Relaxed structures: ZrHfNbN3

Biaxial strain was applied to ZrHfNbN3 in the (0001) plane. Positive strain is tensile. The atoms and the rest of the lattice relaxed, so that the only stress is the imposed one.

ZrHfNbN3 (P3m1), relaxed in optPBE-vdW (VASP):
{"group": "P3m1", "cell": {"a": 3.21, "c": 7.824}, "sites": [["Hf", "1b", "1/3", "2/3", 0.3396], ["N", "1a", 0, 0, 0.4982], ["N", "1b", "1/3", "2/3", 0.8281], ["N", "1c", "2/3", "1/3", 0.1732], ["Nb", "1c", "2/3", "1/3", 0.6673], ["Zr", "1a", 0, 0, 0.9937]]}

ZrHfNbN3 (P3m1), relaxed in LDA (VASP):
{"group": "P3m1", "cell": {"a": 3.15, "c": 7.689}, "sites": [["Hf", "1b", "1/3", "2/3", 0.3393], ["N", "1a", 0, 0, 0.4999], ["N", "1b", "1/3", "2/3", 0.8266], ["N", "1c", "2/3", "1/3", 0.173], ["Nb", "1c", "2/3", "1/3", 0.6667], ["Zr", "1a", 0, 0, 0.9945]]}

ZrHfNbN3 (P3m1), relaxed in r2SCAN+SOC (our DFT code):
{"group": "P3m1", "cell": {"a": 3.193, "c": 7.781}, "sites": [["Hf", "1b", "1/3", "2/3", 0.3398], ["N", "1a", 0, 0, 0.4978], ["N", "1b", "1/3", "2/3", 0.8286], ["N", "1c", "2/3", "1/3", 0.173], ["Nb", "1c", "2/3", "1/3", 0.6675], ["Zr", "1a", 0, 0, 0.9933]]}

ZrHfNbN3 (P3m1), relaxed in HSE03 (our DFT code):
{"group": "P3m1", "cell": {"a": 3.182, "c": 7.745}, "sites": [["Hf", "1b", "1/3", "2/3", 0.3399], ["N", "1a", 0, 0, 0.4997], ["N", "1b", "1/3", "2/3", 0.8286], ["N", "1c", "2/3", "1/3", 0.1714], ["Nb", "1c", "2/3", "1/3", 0.6678], ["Zr", "1a", 0, 0, 0.9927]]}

ZrHfNbN3 (P3m1), relaxed in rev-vdW-DF2 (CP2K):
{"group": "P3m1", "cell": {"a": 3.195, "c": 7.801}, "sites": [["Hf", "1b", "1/3", "2/3", 0.3395], ["N", "1a", 0, 0, 0.4961], ["N", "1b", "1/3", "2/3", 0.8278], ["N", "1c", "2/3", "1/3", 0.1753], ["Nb", "1c", "2/3", "1/3", 0.6668], ["Zr", "1a", 0, 0, 0.9945]]}

ZrHfNbN3 (P3m1), -0.75% biaxial strain in the (0001) plane, relaxed in r2SCAN (our DFT code):
{"group": "P3m1", "cell": {"a": 3.17, "c": 7.835}, "sites": [["Hf", "1b", "1/3", "2/3", 0.3393], ["N", "1a", 0, 0, 0.4979], ["N", "1b", "1/3", "2/3", 0.8285], ["N", "1c", "2/3", "1/3", 0.1729], ["Nb", "1c", "2/3", "1/3", 0.6674], ["Zr", "1a", 0, 0, 0.9939]]}

ZrHfNbN3 (P3m1), -0.75% biaxial strain in the (0001) plane, relaxed in PBEsol (our DFT code):
{"group": "P3m1", "cell": {"a": 3.147, "c": 7.788}, "sites": [["Hf", "1b", "1/3", "2/3", 0.3388], ["N", "1a", 0, 0, 0.5004], ["N", "1b", "1/3", "2/3", 0.8271], ["N", "1c", "2/3", "1/3", 0.172], ["Nb", "1c", "2/3", "1/3", 0.6671], ["Zr", "1a", 0, 0, 0.9945]]}

ZrHfNbN3 (P3m1), -0.75% biaxial strain in the (0001) plane, relaxed in optPBE-vdW (VASP):
{"group": "P3m1", "cell": {"a": 3.186, "c": 7.878}, "sites": [["Hf", "1b", "1/3", "2/3", 0.3391], ["N", "1a", 0, 0, 0.4982], ["N", "1b", "1/3", "2/3", 0.8279], ["N", "1c", "2/3", "1/3", 0.1733], ["Nb", "1c", "2/3", "1/3", 0.6671], ["Zr", "1a", 0, 0, 0.9943]]}

ZrHfNbN3 (P3m1), -0.75% biaxial strain in the (0001) plane, relaxed in LDA (VASP):
{"group": "P3m1", "cell": {"a": 3.126, "c": 7.743}, "sites": [["Hf", "1b", "1/3", "2/3", 0.3389], ["N", "1a", 0, 0, 0.4999], ["N", "1b", "1/3", "2/3", 0.8265], ["N", "1c", "2/3", "1/3", 0.173], ["Nb", "1c", "2/3", "1/3", 0.6665], ["Zr", "1a", 0, 0, 0.9951]]}

ZrHfNbN3 (P3m1), -0.75% biaxial strain in the (0001) plane, relaxed in r2SCAN+SOC (our DFT code):
{"group": "P3m1", "cell": {"a": 3.169, "c": 7.835}, "sites": [["Hf", "1b", "1/3", "2/3", 0.3393], ["N", "1a", 0, 0, 0.4978], ["N", "1b", "1/3", "2/3", 0.8285], ["N", "1c", "2/3", "1/3", 0.1731], ["Nb", "1c", "2/3", "1/3", 0.6673], ["Zr", "1a", 0, 0, 0.994]]}

ZrHfNbN3 (P3m1), -0.75% biaxial strain in the (0001) plane, relaxed in HSE06 (our DFT code):
{"group": "P3m1", "cell": {"a": 3.157, "c": 7.787}, "sites": [["Hf", "1b", "1/3", "2/3", 0.3397], ["N", "1a", 0, 0, 0.4995], ["N", "1b", "1/3", "2/3", 0.8287], ["N", "1c", "2/3", "1/3", 0.1715], ["Nb", "1c", "2/3", "1/3", 0.6677], ["Zr", "1a", 0, 0, 0.9929]]}

ZrHfNbN3 (P3m1), -0.75% biaxial strain in the (0001) plane, relaxed in rev-vdW-DF2 (CP2K):
{"group": "P3m1", "cell": {"a": 3.171, "c": 7.856}, "sites": [["Hf", "1b", "1/3", "2/3", 0.3389], ["N", "1a", 0, 0, 0.4961], ["N", "1b", "1/3", "2/3", 0.8277], ["N", "1c", "2/3", "1/3", 0.1755], ["Nb", "1c", "2/3", "1/3", 0.6666], ["Zr", "1a", 0, 0, 0.9952]]}

ZrHfNbN3 (P3m1), -1.5% biaxial strain in the (0001) plane, relaxed in r2SCAN (our DFT code):
{"group": "P3m1", "cell": {"a": 3.146, "c": 7.889}, "sites": [["Hf", "1b", "1/3", "2/3", 0.3389], ["N", "1a", 0, 0, 0.4978], ["N", "1b", "1/3", "2/3", 0.8285], ["N", "1c", "2/3", "1/3", 0.1731], ["Nb", "1c", "2/3", "1/3", 0.6672], ["Zr", "1a", 0, 0, 0.9945]]}

ZrHfNbN3 (P3m1), -1.5% biaxial strain in the (0001) plane, relaxed in PBEsol (our DFT code):
{"group": "P3m1", "cell": {"a": 3.123, "c": 7.843}, "sites": [["Hf", "1b", "1/3", "2/3", 0.3384], ["N", "1a", 0, 0, 0.5005], ["N", "1b", "1/3", "2/3", 0.827], ["N", "1c", "2/3", "1/3", 0.1721], ["Nb", "1c", "2/3", "1/3", 0.667], ["Zr", "1a", 0, 0, 0.9951]]}

ZrHfNbN3 (P3m1), -1.5% biaxial strain in the (0001) plane, relaxed in optPBE-vdW (VASP):
{"group": "P3m1", "cell": {"a": 3.161, "c": 7.934}, "sites": [["Hf", "1b", "1/3", "2/3", 0.3387], ["N", "1a", 0, 0, 0.4981], ["N", "1b", "1/3", "2/3", 0.8278], ["N", "1c", "2/3", "1/3", 0.1735], ["Nb", "1c", "2/3", "1/3", 0.6669], ["Zr", "1a", 0, 0, 0.995]]}

ZrHfNbN3 (P3m1), -1.5% biaxial strain in the (0001) plane, relaxed in LDA (VASP):
{"group": "P3m1", "cell": {"a": 3.103, "c": 7.799}, "sites": [["Hf", "1b", "1/3", "2/3", 0.3385], ["N", "1a", 0, 0, 0.4999], ["N", "1b", "1/3", "2/3", 0.8264], ["N", "1c", "2/3", "1/3", 0.1732], ["Nb", "1c", "2/3", "1/3", 0.6663], ["Zr", "1a", 0, 0, 0.9956]]}

ZrHfNbN3 (P3m1), -1.5% biaxial strain in the (0001) plane, relaxed in r2SCAN+SOC (our DFT code):
{"group": "P3m1", "cell": {"a": 3.145, "c": 7.89}, "sites": [["Hf", "1b", "1/3", "2/3", 0.3388], ["N", "1a", 0, 0, 0.4977], ["N", "1b", "1/3", "2/3", 0.8284], ["N", "1c", "2/3", "1/3", 0.1733], ["Nb", "1c", "2/3", "1/3", 0.6671], ["Zr", "1a", 0, 0, 0.9946]]}

ZrHfNbN3 (P3m1), -1.5% biaxial strain in the (0001) plane, relaxed in HSE06 (our DFT code):
{"group": "P3m1", "cell": {"a": 3.133, "c": 7.843}, "sites": [["Hf", "1b", "1/3", "2/3", 0.3391], ["N", "1a", 0, 0, 0.4996], ["N", "1b", "1/3", "2/3", 0.8285], ["N", "1c", "2/3", "1/3", 0.1716], ["Nb", "1c", "2/3", "1/3", 0.6675], ["Zr", "1a", 0, 0, 0.9938]]}

ZrHfNbN3 (P3m1), -1.5% biaxial strain in the (0001) plane, relaxed in rev-vdW-DF2 (CP2K):
{"group": "P3m1", "cell": {"a": 3.147, "c": 7.913}, "sites": [["Hf", "1b", "1/3", "2/3", 0.3384], ["N", "1a", 0, 0, 0.4959], ["N", "1b", "1/3", "2/3", 0.8276], ["N", "1c", "2/3", "1/3", 0.1758], ["Nb", "1c", "2/3", "1/3", 0.6663], ["Zr", "1a", 0, 0, 0.9959]]}

ZrHfNbN3 (P3m1), -2.25% biaxial strain in the (0001) plane, relaxed in r2SCAN (our DFT code):
{"group": "P3m1", "cell": {"a": 3.122, "c": 7.946}, "sites": [["Hf", "1b", "1/3", "2/3", 0.3384], ["N", "1a", 0, 0, 0.4977], ["N", "1b", "1/3", "2/3", 0.8284], ["N", "1c", "2/3", "1/3", 0.1734], ["Nb", "1c", "2/3", "1/3", 0.6669], ["Zr", "1a", 0, 0, 0.9953]]}

ZrHfNbN3 (P3m1), -2.25% biaxial strain in the (0001) plane, relaxed in PBEsol (our DFT code):
{"group": "P3m1", "cell": {"a": 3.099, "c": 7.902}, "sites": [["Hf", "1b", "1/3", "2/3", 0.3379], ["N", "1a", 0, 0, 0.5004], ["N", "1b", "1/3", "2/3", 0.8269], ["N", "1c", "2/3", "1/3", 0.1723], ["Nb", "1c", "2/3", "1/3", 0.6667], ["Zr", "1a", 0, 0, 0.9958]]}

ZrHfNbN3 (P3m1), -2.25% biaxial strain in the (0001) plane, relaxed in optPBE-vdW (VASP):
{"group": "P3m1", "cell": {"a": 3.137, "c": 7.994}, "sites": [["Hf", "1b", "1/3", "2/3", 0.3382], ["N", "1a", 0, 0, 0.498], ["N", "1b", "1/3", "2/3", 0.8277], ["N", "1c", "2/3", "1/3", 0.1737], ["Nb", "1c", "2/3", "1/3", 0.6666], ["Zr", "1a", 0, 0, 0.9958]]}

ZrHfNbN3 (P3m1), -2.25% biaxial strain in the (0001) plane, relaxed in LDA (VASP):
{"group": "P3m1", "cell": {"a": 3.079, "c": 7.858}, "sites": [["Hf", "1b", "1/3", "2/3", 0.338], ["N", "1a", 0, 0, 0.4999], ["N", "1b", "1/3", "2/3", 0.8263], ["N", "1c", "2/3", "1/3", 0.1734], ["Nb", "1c", "2/3", "1/3", 0.666], ["Zr", "1a", 0, 0, 0.9964]]}

ZrHfNbN3 (P3m1), -2.25% biaxial strain in the (0001) plane, relaxed in r2SCAN+SOC (our DFT code):
{"group": "P3m1", "cell": {"a": 3.121, "c": 7.946}, "sites": [["Hf", "1b", "1/3", "2/3", 0.3383], ["N", "1a", 0, 0, 0.4976], ["N", "1b", "1/3", "2/3", 0.8283], ["N", "1c", "2/3", "1/3", 0.1735], ["Nb", "1c", "2/3", "1/3", 0.6669], ["Zr", "1a", 0, 0, 0.9953]]}

ZrHfNbN3 (P3m1), -2.25% biaxial strain in the (0001) plane, relaxed in HSE06 (our DFT code):
{"group": "P3m1", "cell": {"a": 3.109, "c": 7.909}, "sites": [["Hf", "1b", "1/3", "2/3", 0.3382], ["N", "1a", 0, 0, 0.4996], ["N", "1b", "1/3", "2/3", 0.8282], ["N", "1c", "2/3", "1/3", 0.1718], ["Nb", "1c", "2/3", "1/3", 0.667], ["Zr", "1a", 0, 0, 0.9951]]}

ZrHfNbN3 (P3m1), -2.25% biaxial strain in the (0001) plane, relaxed in HSE03 (our DFT code):
{"group": "P3m1", "cell": {"a": 3.111, "c": 7.913}, "sites": [["Hf", "1b", "1/3", "2/3", 0.3382], ["N", "1a", 0, 0, 0.4998], ["N", "1b", "1/3", "2/3", 0.8281], ["N", "1c", "2/3", "1/3", 0.1719], ["Nb", "1c", "2/3", "1/3", 0.6669], ["Zr", "1a", 0, 0, 0.9952]]}

ZrHfNbN3 (P3m1), -2.25% biaxial strain in the (0001) plane, relaxed in rev-vdW-DF2 (CP2K):
{"group": "P3m1", "cell": {"a": 3.123, "c": 7.973}, "sites": [["Hf", "1b", "1/3", "2/3", 0.338], ["N", "1a", 0, 0, 0.4957], ["N", "1b", "1/3", "2/3", 0.8276], ["N", "1c", "2/3", "1/3", 0.1762], ["Nb", "1c", "2/3", "1/3", 0.6659], ["Zr", "1a", 0, 0, 0.9967]]}

ZrHfNbN3 (P3m1), -2.25% biaxial strain in the (0001) plane, other dimensions held, relaxed in r2SCAN (our DFT code):
{"group": "P3m1", "cell": {"a": 3.122, "c": 7.781}, "sites": [["Hf", "1b", "1/3", "2/3", 0.3388], ["N", "1a", 0, 0, 0.4986], ["N", "1b", "1/3", "2/3", 0.8282], ["N", "1c", "2/3", "1/3", 0.1727], ["Nb", "1c", "2/3", "1/3", 0.6671], ["Zr", "1a", 0, 0, 0.9946]]}

ZrHfNbN3 (P3m1), -2.25% biaxial strain in the (0001) plane, other dimensions held, relaxed in PBEsol (our DFT code):
{"group": "P3m1", "cell": {"a": 3.099, "c": 7.735}, "sites": [["Hf", "1b", "1/3", "2/3", 0.3383], ["N", "1a", 0, 0, 0.5009], ["N", "1b", "1/3", "2/3", 0.827], ["N", "1c", "2/3", "1/3", 0.1718], ["Nb", "1c", "2/3", "1/3", 0.6669], ["Zr", "1a", 0, 0, 0.9952]]}

ZrHfNbN3 (P3m1), -2.25% biaxial strain in the (0001) plane, other dimensions held, relaxed in optPBE-vdW (VASP):
{"group": "P3m1", "cell": {"a": 3.137, "c": 7.824}, "sites": [["Hf", "1b", "1/3", "2/3", 0.3386], ["N", "1a", 0, 0, 0.4988], ["N", "1b", "1/3", "2/3", 0.8277], ["N", "1c", "2/3", "1/3", 0.173], ["Nb", "1c", "2/3", "1/3", 0.6668], ["Zr", "1a", 0, 0, 0.995]]}

ZrHfNbN3 (P3m1), -2.25% biaxial strain in the (0001) plane, other dimensions held, relaxed in LDA (VASP):
{"group": "P3m1", "cell": {"a": 3.079, "c": 7.689}, "sites": [["Hf", "1b", "1/3", "2/3", 0.3384], ["N", "1a", 0, 0, 0.5004], ["N", "1b", "1/3", "2/3", 0.8264], ["N", "1c", "2/3", "1/3", 0.1728], ["Nb", "1c", "2/3", "1/3", 0.6663], ["Zr", "1a", 0, 0, 0.9957]]}

ZrHfNbN3 (P3m1), -2.25% biaxial strain in the (0001) plane, other dimensions held, relaxed in r2SCAN+SOC (our DFT code):
{"group": "P3m1", "cell": {"a": 3.121, "c": 7.781}, "sites": [["Hf", "1b", "1/3", "2/3", 0.3388], ["N", "1a", 0, 0, 0.4984], ["N", "1b", "1/3", "2/3", 0.8282], ["N", "1c", "2/3", "1/3", 0.1729], ["Nb", "1c", "2/3", "1/3", 0.667], ["Zr", "1a", 0, 0, 0.9948]]}

ZrHfNbN3 (P3m1), -2.25% biaxial strain in the (0001) plane, other dimensions held, relaxed in HSE06 (our DFT code):
{"group": "P3m1", "cell": {"a": 3.109, "c": 7.74}, "sites": [["Hf", "1b", "1/3", "2/3", 0.3391], ["N", "1a", 0, 0, 0.5002], ["N", "1b", "1/3", "2/3", 0.8283], ["N", "1c", "2/3", "1/3", 0.1713], ["Nb", "1c", "2/3", "1/3", 0.6674], ["Zr", "1a", 0, 0, 0.9939]]}

ZrHfNbN3 (P3m1), -2.25% biaxial strain in the (0001) plane, other dimensions held, relaxed in rev-vdW-DF2 (CP2K):
{"group": "P3m1", "cell": {"a": 3.123, "c": 7.802}, "sites": [["Hf", "1b", "1/3", "2/3", 0.3385], ["N", "1a", 0, 0, 0.4966], ["N", "1b", "1/3", "2/3", 0.8275], ["N", "1c", "2/3", "1/3", 0.1754], ["Nb", "1c", "2/3", "1/3", 0.6662], ["Zr", "1a", 0, 0, 0.9959]]}
